Relaxed structures from a DFT study of Sr on Cu's site in Cu2O (Pn-3m)

They can include metastable forms and reference structures, such as a clean host or a free molecule. Learned potentials proposed many of the starting structures, and made any amorphous part.

A periodic cell (35 Cu, 18 O and 1 Sr atoms, charge +1), relaxed in r2SCAN:
54
Lattice="0 -4.2466 -8.4931 -8.4931 0 4.2466 -4.2466 8.4931 0" pbc="T T T"
O -3.298 1.157 -7.4
Cu -4.11 -2.219 -6.462
Cu -2.206 0.031 -6.419
Cu -4.296 2.116 -6.204
Cu -6.669 4.206 -6.018
O -5.252 -1.156 -5.459
O -1.139 -1.027 -5.345
O -9.603 3.147 -5.298
O -5.286 3.271 -5.185
Cu -4.311 -0.006 -4.35
Cu -2.176 -2.149 -4.313
Cu -8.524 -0.119 -4.248
Cu -10.647 2.133 -4.194
Cu -6.38 2.126 -4.242
Cu -2.128 2.082 -4.228
Cu -8.542 4.219 -4.241
Cu -6.168 -2.067 -4.146
Cu -4.12 4.247 -4.14
O -7.464 1.019 -3.256
O -3.297 1.062 -3.231
O -7.483 5.314 -3.209
O -7.2 -2.996 -2.957
Cu -2.292 -0.242 -2.408
Cu -8.498 2.079 -2.168
Cu -4.212 6.245 -2.193
Cu -4.266 -2.091 -2.119
Cu -6.372 0.042 -2.121
Cu -4.282 2.148 -2.11
Cu -6.417 4.266 -2.149
Cu -10.455 4.324 -1.988
Cu -8.197 -1.917 -1.84
O -5.425 7.277 -1.318
O -5.35 3.23 -1.075
O -5.297 -0.995 -1.03
O -9.494 3.105 -1.014
Cu -6.452 6.235 -0.216
Cu -8.545 0.025 -0.033
Cu -4.175 0.037 0.001
Cu -6.358 2.096 -0.039
Cu -2.744 2.703 -0.008
Cu -8.471 4.223 0.04
Cu -4.405 4.401 0.002
Sr -0.595 0.567 0.086
Cu -10.512 6.369 0.075
O -7.4 1.016 1.018
O -2.939 1.007 0.987
O -7.418 5.341 1.071
O -11.454 5.216 1.175
Cu -8.415 2.322 1.868
Cu -6.332 -0.048 2.056
Cu -6.365 4.195 2.059
Cu -8.468 6.406 2.14
Cu -10.46 4.053 2.213
O -9.503 2.869 3.301

A periodic cell (35 Cu, 18 O and 1 Sr atoms, atomic moments summing to 0.9 μB), relaxed in r2SCAN:
54
Lattice="0 -4.2466 -8.4931 -8.4931 0 4.2466 -4.2466 8.4931 0" pbc="T T T"
Sr -0.04 -4.232 -8.466
O -3.209 1.081 -7.461
Cu -4.21 -2.143 -6.403
Cu -2.15 0.029 -6.389
Cu -4.24 1.986 -6.238
Cu -6.506 4.248 -6.191
O -5.235 -1.03 -5.383
O -1.147 -1.035 -5.286
O -9.614 3.199 -5.315
O -5.267 3.207 -5.322
Cu -2.166 -2.175 -4.269
Cu -4.243 0.062 -4.29
Cu -6.327 2.142 -4.263
Cu -8.51 4.218 -4.267
Cu -8.478 0.021 -4.239
Cu -10.49 1.99 -4.247
Cu -2.121 2.119 -4.249
Cu -4.177 4.224 -4.247
Cu -6.164 -1.928 -4.097
O -7.381 1.074 -3.212
O -3.231 1.122 -3.189
O -7.459 5.257 -3.194
O -7.158 -2.901 -2.932
Cu -2.302 -0.176 -2.306
Cu -4.379 6.175 -2.298
Cu -8.458 2.098 -2.151
Cu -6.324 0.05 -2.117
Cu -4.273 2.15 -2.096
Cu -6.405 4.191 -2.139
Cu -8.484 6.362 -2.132
Cu -8.335 -1.925 -1.952
Cu -10.429 4.408 -1.96
O -5.566 7.144 -1.327
O -5.264 -1.022 -1.069
O -9.505 3.118 -1.059
O -5.346 3.178 -1.039
Cu -6.566 6.165 -0.167
Cu -8.55 0.02 -0.004
Cu -4.22 0.022 0.009
Cu -6.398 2.107 0.007
Cu -2.269 2.284 -0.001
Cu -8.489 4.18 0.037
Cu -4.249 4.229 -0.013
Cu -10.557 6.41 0.007
O -11.574 5.276 1.033
O -7.461 1.046 1.061
O -3.123 1.047 1.06
O -7.5 5.281 1.125
Cu -6.261 -0.004 1.961
Cu -8.486 2.255 1.991
Cu -10.57 4.214 2.138
Cu -6.369 4.246 2.118
Cu -8.524 6.395 2.15
O -9.517 3.16 3.216

A periodic cell (35 Cu, 18 O and 1 Sr atoms, charge +1), relaxed in r2SCAN:
54
Lattice="0 -4.2466 -8.4931 -8.4931 0 4.2466 -4.2466 8.4931 0" pbc="T T T"
Sr -4.721 4.082 -7.84
O -3.246 1.138 -7.483
Cu -4.034 -2.232 -6.521
Cu -2.169 0.055 -6.431
Cu -4.238 1.676 -5.958
Cu -6.928 4.258 -5.786
O -5.147 -1.192 -5.463
O -5.282 3.226 -5.548
O -1.172 -1.014 -5.302
O -9.601 3.22 -5.315
Cu -6.285 2.201 -4.363
Cu -4.261 4.203 -4.355
Cu -4.212 -0.124 -4.266
Cu -2.174 2.074 -4.292
Cu -2.177 -2.166 -4.249
Cu -6.205 -2.039 -4.226
Cu -8.419 0.129 -4.218
Cu -10.559 2.098 -4.24
Cu -8.63 4.248 -4.12
O -3.21 1.012 -3.2
O -7.316 1.2 -3.198
O -7.47 5.279 -3.125
O -7.26 -2.907 -3.033
Cu -2.215 -0.212 -2.269
Cu -4.36 6.205 -2.268
Cu -4.268 -2.072 -2.103
Cu -6.313 0.114 -2.089
Cu -4.223 2.074 -2.104
Cu -8.466 2.185 -2.143
Cu -6.384 4.182 -2.111
Cu -8.292 -1.796 -1.998
Cu -10.45 4.483 -2.015
O -5.483 7.163 -1.214
O -5.3 3.123 -1.057
O -9.588 3.167 -1.062
O -5.288 -0.972 -1.003
Cu -6.59 6.06 -0.234
Cu -8.571 0.034 0.002
Cu -4.128 0.022 0.029
Cu -6.386 2.087 0.01
Cu -2.189 2.381 -0.017
Cu -4.219 4.214 -0.036
Cu -10.621 6.418 0.001
Cu -8.542 4.178 0.077
O -2.845 0.956 0.989
O -11.674 5.244 0.96
O -7.492 1.074 1.079
O -7.469 5.232 1.159
Cu -6.387 0.014 2.077
Cu -8.481 2.229 2.107
Cu -6.284 4.167 2.094
Cu -10.592 4.261 2.068
Cu -8.491 6.391 2.171
O -9.482 3.322 3.193

A periodic cell (35 Cu, 18 O and 1 Sr atoms, charge +1), relaxed in r2SCAN:
54
Lattice="0 -4.2466 -8.4931 -8.4931 0 4.2466 -4.2466 8.4931 0" pbc="T T T"
Sr -4.573 3.909 -7.847
O -3.26 1.252 -7.522
Cu -4.044 -2.233 -6.527
Cu -2.182 0.119 -6.496
Cu -4.224 1.597 -5.888
Cu -6.84 4.274 -5.864
O -5.25 3.203 -5.552
O -5.144 -1.201 -5.451
O -1.205 -0.991 -5.38
O -9.535 3.237 -5.366
Cu -6.276 2.193 -4.381
Cu -4.244 4.195 -4.361
Cu -2.175 -2.156 -4.301
Cu -8.427 0.114 -4.261
Cu -10.478 2.096 -4.284
Cu -2.16 2.07 -4.3
Cu -6.208 -2.048 -4.222
Cu -4.213 -0.16 -4.227
Cu -8.56 4.255 -4.165
O -3.206 1.019 -3.206
O -7.322 1.185 -3.241
O -7.437 5.294 -3.138
O -7.259 -2.932 -3.037
Cu -2.197 -0.181 -2.268
Cu -4.369 6.211 -2.305
Cu -8.462 2.163 -2.177
Cu -4.262 -2.067 -2.122
Cu -8.345 -1.821 -2.057
Cu -6.328 0.107 -2.121
Cu -4.208 2.088 -2.108
Cu -6.356 4.191 -2.119
Cu -10.405 4.485 -2.025
O -5.489 7.161 -1.24
O -9.568 3.146 -1.081
O -5.27 3.143 -1.051
O -5.303 -0.978 -1.038
Cu -6.61 6.067 -0.265
Cu -8.584 0.018 -0.056
Cu -2.106 2.284 -0.064
Cu -4.15 0.022 -0.006
Cu -6.36 2.077 -0.017
Cu -4.2 4.268 -0.048
Cu -10.617 6.401 -0.032
Cu -8.522 4.151 0.059
O -7.479 1.035 1.018
O -2.879 0.962 0.957
O -11.663 5.246 0.951
O -7.443 5.204 1.13
Cu -6.353 -0.001 2.021
Cu -8.455 2.189 2.062
Cu -6.266 4.157 2.09
Cu -10.582 4.256 2.056
Cu -8.446 6.39 2.116
O -9.463 3.285 3.147

A periodic cell (79 Cu, 40 O and 1 Sr atoms, charge +1), relaxed in r2SCAN:
120
Lattice="4.2466 8.4931 8.4931 8.4931 -4.2466 8.4931 4.2466 8.4931 -8.4931" pbc="T T T"
Cu 6.419 6.376 -4.211
Cu 4.28 8.526 -4.214
Cu 6.464 10.689 -4.228
O 5.337 5.317 -3.17
O 5.361 9.621 -3.208
Cu 2.131 4.216 -2.163
Cu 6.377 12.696 -2.193
Cu 6.387 4.246 -2.106
Cu 4.264 6.371 -2.109
Cu 8.481 6.377 -2.089
Cu 6.371 8.52 -2.146
Cu 8.567 10.563 -2.094
O 3.226 3.173 -1.119
O 7.381 7.444 -1.054
O 7.468 11.67 -1.114
Cu 4.28 4.226 -0.04
Cu 8.553 4.238 -0.004
Cu 6.351 6.345 0
Cu 10.024 6.945 -0.002
Cu 4.256 8.509 -0.014
Cu 8.332 8.632 -0.002
Cu 6.391 10.62 -0.044
Cu 10.62 10.635 0.03
Cu 8.496 12.753 -0.03
Cu 2.318 2.181 0.132
Sr 12.128 4.798 0.082
O 9.77 5.241 0.969
O 5.342 9.561 1.037
O 5.348 1.054 1.068
O 5.332 5.254 1.065
O 9.467 9.638 1.055
O 9.52 13.843 1.05
O 1.275 1.214 1.276
Cu 8.619 6.27 2.022
Cu 8.501 2.139 2.141
Cu 4.33 2.155 2.139
Cu 6.374 4.191 2.143
Cu 2.157 4.298 2.108
Cu 4.239 6.328 2.081
Cu 6.393 8.45 2.068
Cu 10.533 8.513 2.062
Cu 8.432 10.681 2.149
Cu 10.595 12.774 2.1
Cu 8.494 14.821 2.213
Cu 2.311 0.091 2.256
Cu 13.036 6.583 2.376
Cu 10.305 4.212 2.461
O 7.51 7.348 3.043
O 11.592 7.45 3.139
O 11.648 11.668 3.131
O 7.417 3.142 3.241
O 3.257 3.248 3.166
O 11.708 3.224 3.214
O 7.393 11.741 3.223
O 3.295 -1.067 3.277
Cu 8.499 -0.037 4.246
Cu 4.356 4.251 4.23
Cu 6.479 6.333 4.178
Cu 10.583 6.362 4.234
Cu 4.243 8.439 4.155
Cu 8.493 8.434 4.167
Cu 12.646 8.513 4.216
Cu 6.37 10.595 4.227
Cu 10.596 10.593 4.193
Cu 12.682 12.755 4.196
Cu 6.422 2.045 4.335
Cu 10.656 2.131 4.262
Cu 8.491 4.223 4.281
Cu 8.499 12.775 4.262
Cu 4.365 -0.037 4.364
O 5.321 9.47 5.232
O 9.536 9.51 5.237
O 9.572 1.046 5.275
O 5.462 5.272 5.28
O 9.556 5.299 5.334
O 13.771 9.512 5.264
O 13.739 13.811 5.277
O 5.462 0.954 5.468
Cu 8.55 -1.964 6.086
Cu 14.701 12.462 6.077
Cu 4.246 6.25 6.233
Cu 6.434 8.462 6.285
Cu 10.619 8.488 6.319
Cu 8.511 10.586 6.314
Cu 12.705 10.574 6.339
Cu 8.54 2.08 6.384
Cu 6.454 4.188 6.375
Cu 10.634 4.243 6.386
Cu 8.488 6.372 6.382
Cu 12.78 6.402 6.36
Cu 6.513 -0.194 6.474
O 15.806 11.492 7.185
O 11.686 3.173 7.447
O 7.431 7.446 7.443
O 11.684 7.445 7.398
O 11.706 11.679 7.437
O 7.505 -1.379 7.533
O 7.489 3.128 7.458
Cu 14.784 10.44 8.278
Cu 8.488 -0.129 8.493
Cu 10.59 2.105 8.47
Cu 8.517 4.235 8.501
Cu 6.401 6.352 8.497
Cu 10.639 6.376 8.464
Cu 8.52 8.495 8.498
Cu 12.724 8.498 8.485
Cu 10.65 10.615 8.501
O 9.514 1.024 9.505
O 9.565 5.334 9.53
O 13.781 9.568 9.544
Cu 8.461 2.107 10.558
Cu 10.617 4.237 10.557
Cu 8.533 6.376 10.634
Cu 12.762 6.365 10.586
Cu 10.633 8.472 10.627
Cu 14.844 8.52 10.609
O 11.645 3.14 11.608
O 11.693 7.392 11.671
Cu 10.566 2.066 12.652
Cu 10.626 6.336 12.736

A periodic cell (35 Cu, 18 O and 1 Sr atoms, charge +1), relaxed in r2SCAN:
54
Lattice="0 -4.2466 -8.4931 -8.4931 0 4.2466 -4.2466 8.4931 0" pbc="T T T"
Sr -0.027 -4.235 -8.475
O -3.203 1.074 -7.457
Cu -4.2 -2.136 -6.401
Cu -2.143 0.026 -6.382
Cu -4.239 1.985 -6.248
Cu -6.484 4.244 -6.213
O -5.239 -1.031 -5.383
O -1.133 -1.035 -5.284
O -9.622 3.195 -5.315
O -5.272 3.194 -5.33
Cu -2.162 -2.176 -4.274
Cu -4.238 0.059 -4.295
Cu -6.335 2.134 -4.269
Cu -8.513 4.216 -4.273
Cu -4.193 4.223 -4.25
Cu -8.479 0.021 -4.243
Cu -10.516 2.008 -4.246
Cu -2.122 2.118 -4.249
Cu -6.155 -1.924 -4.088
O -7.387 1.07 -3.211
O -3.23 1.122 -3.191
O -7.461 5.256 -3.205
O -7.153 -2.906 -2.934
Cu -2.312 -0.187 -2.312
Cu -4.392 6.169 -2.3
Cu -6.328 0.051 -2.108
Cu -8.461 2.097 -2.15
Cu -4.273 2.149 -2.098
Cu -6.403 4.191 -2.146
Cu -8.485 6.363 -2.132
Cu -10.415 4.421 -1.952
Cu -8.316 -1.923 -1.945
O -5.567 7.149 -1.325
O -5.262 -1.02 -1.059
O -9.507 3.118 -1.056
O -5.344 3.18 -1.04
Cu -6.575 6.168 -0.177
Cu -8.535 0.02 0
Cu -4.219 0.027 0.013
Cu -6.393 2.114 0.015
Cu -2.241 2.261 -0.002
Cu -8.495 4.184 0.042
Cu -4.251 4.227 -0.008
Cu -10.56 6.411 0.013
O -11.586 5.273 1.029
O -7.459 1.057 1.073
O -3.117 1.052 1.062
O -7.497 5.285 1.124
Cu -6.273 0.005 1.98
Cu -8.49 2.258 2
Cu -10.581 4.216 2.133
Cu -6.37 4.247 2.117
Cu -8.537 6.388 2.146
O -9.526 3.167 3.213

A periodic cell (35 Cu, 18 O and 1 Sr atoms, charge +1), relaxed in HSE06:
54
Lattice="0 -4.2466 -8.4931 -8.4931 0 4.2466 -4.2466 8.4931 0" pbc="T T T"
O -3.283 1.148 -7.411
Cu -4.148 -2.218 -6.435
Cu -2.199 0.047 -6.397
Cu -4.288 2.162 -6.264
Cu -6.566 4.214 -6.073
O -5.268 -1.149 -5.431
O -1.135 -1.021 -5.335
O -9.587 3.159 -5.298
O -5.282 3.235 -5.165
Cu -2.164 -2.136 -4.29
Cu -4.308 -0.022 -4.335
Cu -6.223 -2.087 -4.171
Cu -8.502 -0.121 -4.246
Cu -6.377 2.107 -4.214
Cu -2.136 2.088 -4.237
Cu -10.665 2.153 -4.219
Cu -8.54 4.224 -4.23
Cu -4.135 4.261 -4.145
O -7.469 1.014 -3.231
O -3.291 1.061 -3.244
O -7.474 5.312 -3.209
O -7.236 -3.024 -2.972
Cu -2.276 -0.189 -2.374
Cu -6.4 4.256 -2.158
Cu -4.212 6.28 -2.195
Cu -4.275 -2.107 -2.121
Cu -6.366 0.028 -2.126
Cu -8.492 2.078 -2.139
Cu -4.282 2.143 -2.141
Cu -10.498 4.29 -2.003
Cu -8.266 -1.959 -1.887
O -5.439 7.285 -1.3
O -5.313 3.235 -1.08
O -5.291 -1.002 -1.037
O -9.499 3.114 -1.01
Cu -6.452 6.269 -0.159
Cu -8.519 0.005 -0.033
Cu -4.169 0.018 0.003
Cu -6.331 2.107 -0.047
Cu -2.711 2.675 -0.012
Cu -8.464 4.223 0.03
Cu -4.383 4.401 -0.007
Sr -0.606 0.581 0.062
Cu -10.509 6.378 0.067
O -7.373 1.016 0.994
O -2.984 1.013 1.014
O -7.422 5.32 1.082
O -11.476 5.245 1.155
Cu -8.412 2.231 1.91
Cu -6.348 -0.029 2.091
Cu -6.362 4.204 2.086
Cu -10.474 4.093 2.189
Cu -8.485 6.366 2.151
O -9.503 2.92 3.262

A periodic cell (35 Cu, 18 O and 1 Sr atoms, net moment 1 μB), relaxed in HSE06:
54
Lattice="0 -4.2466 -8.4931 -8.4931 0 4.2466 -4.2466 8.4931 0" pbc="T T T"
O -3.372 1.303 -7.363
Cu -4.085 -2.218 -6.482
Cu -2.27 0.089 -6.444
Cu -4.343 2.247 -6.153
Cu -6.439 4.175 -6.067
O -5.256 -1.201 -5.438
O -1.16 -0.963 -5.364
O -9.586 3.128 -5.303
O -5.332 3.222 -4.966
Cu -2.179 -2.093 -4.329
Cu -8.536 -0.208 -4.278
Cu -4.321 -0.046 -4.339
Cu -8.554 4.233 -4.265
Cu -6.228 -2.105 -4.167
Cu -2.162 2.087 -4.232
Cu -10.705 2.2 -4.2
Cu -6.46 2.06 -4.108
Cu -4.119 4.284 -4.067
O -7.518 5.363 -3.264
O -7.576 0.937 -3.198
O -3.324 1.057 -3.246
O -7.25 -3.015 -2.949
Cu -2.289 -0.202 -2.404
Cu -6.478 4.301 -2.197
Cu -4.192 6.293 -2.203
Cu -4.281 -2.075 -2.138
Cu -6.39 0.022 -2.115
Cu -8.544 2.062 -2.118
Cu -4.267 2.18 -2.117
Cu -10.519 4.3 -1.976
Cu -8.301 -1.95 -1.88
O -5.466 7.254 -1.334
O -5.357 3.321 -1.146
O -5.258 -0.96 -1.039
O -9.518 3.127 -0.988
Cu -6.452 6.249 -0.159
Cu -8.5 0.013 -0.061
Cu -6.292 2.141 -0.11
Cu -4.092 0.009 0.014
Sr -0.586 0.544 0.001
Cu -2.686 2.707 0.021
Cu -8.461 4.224 0.044
Cu -4.357 4.431 -0.014
Cu -10.474 6.405 0.053
O -7.279 0.99 0.916
O -2.869 0.931 1.048
O -7.399 5.3 1.101
O -11.42 5.287 1.167
Cu -8.33 2.135 1.88
Cu -6.285 -0.041 2.051
Cu -6.338 4.174 2.091
Cu -10.48 4.059 2.209
Cu -8.482 6.324 2.168
O -9.445 2.805 3.174

A periodic cell (35 Cu, 18 O and 1 Sr atoms, charge +1), relaxed in DD-RSH-CAM:
54
Lattice="0 -4.2466 -8.4931 -8.4931 0 4.2466 -4.2466 8.4931 0" pbc="T T T"
O -3.265 1.143 -7.42
Cu -4.162 -2.223 -6.424
Cu -2.188 0.053 -6.383
Cu -4.279 2.167 -6.294
Cu -6.515 4.202 -6.105
O -5.273 -1.154 -5.414
O -1.131 -1.009 -5.31
O -9.584 3.168 -5.306
O -5.281 3.203 -5.173
Cu -2.159 -2.136 -4.279
Cu -4.296 -0.033 -4.331
Cu -2.138 2.096 -4.253
Cu -6.245 -2.097 -4.173
Cu -8.486 -0.111 -4.249
Cu -6.369 2.087 -4.201
Cu -10.667 2.162 -4.234
Cu -8.535 4.224 -4.236
Cu -4.15 4.251 -4.154
O -3.279 1.06 -3.255
O -7.459 1.005 -3.206
O -7.469 5.301 -3.21
O -7.269 -3.028 -2.977
Cu -2.276 -0.177 -2.361
Cu -4.275 2.142 -2.158
Cu -6.391 4.247 -2.161
Cu -4.228 6.298 -2.186
Cu -4.269 -2.125 -2.122
Cu -6.351 0.017 -2.111
Cu -8.487 2.079 -2.131
Cu -10.522 4.284 -2.02
Cu -8.298 -1.963 -1.889
O -5.457 7.29 -1.277
O -5.288 3.237 -1.085
O -5.276 -1.022 -1.034
O -9.508 3.127 -1.025
Cu -6.454 6.272 -0.125
Cu -8.505 0.014 -0.016
Cu -4.163 0.001 0.008
Sr -0.657 0.623 0.039
Cu -6.311 2.117 -0.049
Cu -2.705 2.667 -0.018
Cu -8.469 4.224 0.018
Cu -4.366 4.4 -0.01
Cu -10.519 6.378 0.066
O -7.36 1.035 0.997
O -2.998 1.009 1.03
O -11.512 5.261 1.145
O -7.428 5.299 1.089
Cu -8.411 2.208 1.931
Cu -6.349 -0.016 2.097
Cu -6.356 4.204 2.099
Cu -10.48 4.131 2.174
Cu -8.497 6.349 2.153
O -9.499 2.955 3.237

A periodic cell (35 Cu, 18 O and 1 Sr atoms, net moment 1 μB), relaxed in DD-RSH-CAM:
54
Lattice="0 -4.2466 -8.4931 -8.4931 0 4.2466 -4.2466 8.4931 0" pbc="T T T"
O -3.364 1.281 -7.37
Cu -4.105 -2.225 -6.47
Cu -2.259 0.104 -6.414
Cu -4.349 2.24 -6.188
Cu -6.435 4.163 -6.094
O -5.267 -1.195 -5.411
O -1.162 -0.96 -5.341
O -9.588 3.139 -5.302
O -5.329 3.21 -4.999
Cu -2.185 -2.093 -4.318
Cu -8.502 -0.196 -4.278
Cu -4.311 -0.045 -4.333
Cu -8.559 4.234 -4.259
Cu -6.249 -2.112 -4.163
Cu -2.158 2.097 -4.247
Cu -10.712 2.206 -4.208
Cu -6.438 2.053 -4.112
Cu -4.131 4.277 -4.087
O -3.312 1.066 -3.253
O -7.509 5.346 -3.262
O -7.546 0.941 -3.18
O -7.287 -3.024 -2.958
Cu -2.283 -0.18 -2.39
Cu -6.457 4.304 -2.19
Cu -4.204 6.307 -2.202
Cu -4.274 -2.097 -2.137
Cu -6.37 0.011 -2.102
Cu -8.535 2.064 -2.119
Cu -4.267 2.182 -2.131
Cu -10.54 4.294 -1.999
Cu -8.34 -1.959 -1.896
O -5.469 7.269 -1.317
O -5.338 3.322 -1.135
O -5.247 -0.989 -1.036
O -9.522 3.139 -1.01
Cu -8.497 0.02 -0.055
Cu -6.286 2.149 -0.105
Cu -6.449 6.256 -0.133
Cu -4.087 -0.017 0.016
Sr -0.618 0.573 -0.001
Cu -2.666 2.725 0.03
Cu -8.469 4.223 0.038
Cu -4.353 4.42 -0.003
Cu -10.482 6.39 0.047
O -7.272 0.992 0.91
O -2.88 0.927 1.043
O -7.415 5.29 1.107
O -11.452 5.293 1.154
Cu -8.319 2.117 1.888
Cu -6.294 -0.034 2.059
Cu -6.347 4.178 2.109
Cu -10.461 4.079 2.188
Cu -8.499 6.315 2.172
O -9.416 2.823 3.166

A periodic cell (36 Cu and 18 O atoms), relaxed in HSE06:
54
Lattice="0 -4.2466 -8.4931 -8.4931 0 4.2466 -4.2466 8.4931 0" pbc="T T T"
O -3.18 1.063 -7.428
Cu -4.254 -2.125 -6.359
Cu -6.365 0.005 -6.366
Cu -2.118 -0.004 -6.376
Cu -4.243 2.124 -6.368
Cu -6.363 4.256 -6.368
O -5.315 -1.06 -5.3
O -1.06 -1.06 -5.307
O -9.542 3.178 -5.31
O -5.3 3.189 -5.307
Cu -8.497 0.005 -4.252
Cu -6.37 2.13 -4.25
Cu -8.487 -4.24 -4.247
Cu -6.37 -2.124 -4.239
Cu -2.12 -2.125 -4.244
Cu -4.246 0.001 -4.243
Cu -10.611 2.122 -4.247
Cu -8.482 4.247 -4.246
Cu -4.239 4.254 -4.243
O -7.427 -3.186 -3.177
O -7.435 1.071 -3.189
O -3.179 1.067 -3.19
O -7.422 5.307 -3.176
Cu -8.491 -2.124 -2.119
Cu -4.239 -2.116 -2.125
Cu -6.374 0.009 -2.127
Cu -2.116 0.009 -2.127
Cu -8.491 2.131 -2.122
Cu -4.239 2.121 -2.122
Cu -10.61 4.249 -2.118
Cu -6.355 4.247 -2.115
Cu -4.232 6.385 -2.126
O -5.303 -1.049 -1.07
O -9.547 3.191 -1.056
O -5.297 3.178 -1.055
O -5.299 7.442 -1.069
Cu -8.486 0.004 0
Cu -4.247 0.011 0.005
Cu -10.61 2.132 0.003
Cu -6.365 2.125 0.008
Cu -2.135 2.141 0.005
Cu -4.208 4.215 0.006
Cu -8.479 4.254 -0.001
Cu -10.61 6.386 -0.004
Cu -6.357 6.38 -0.009
O -7.425 1.062 1.071
O -3.183 1.071 1.068
O -11.666 5.321 1.061
O -7.411 5.316 1.055
Cu -6.355 -0.002 2.122
Cu -8.492 2.117 2.132
Cu -10.602 4.26 2.121
Cu -8.479 6.367 2.12
O -9.557 3.181 3.186
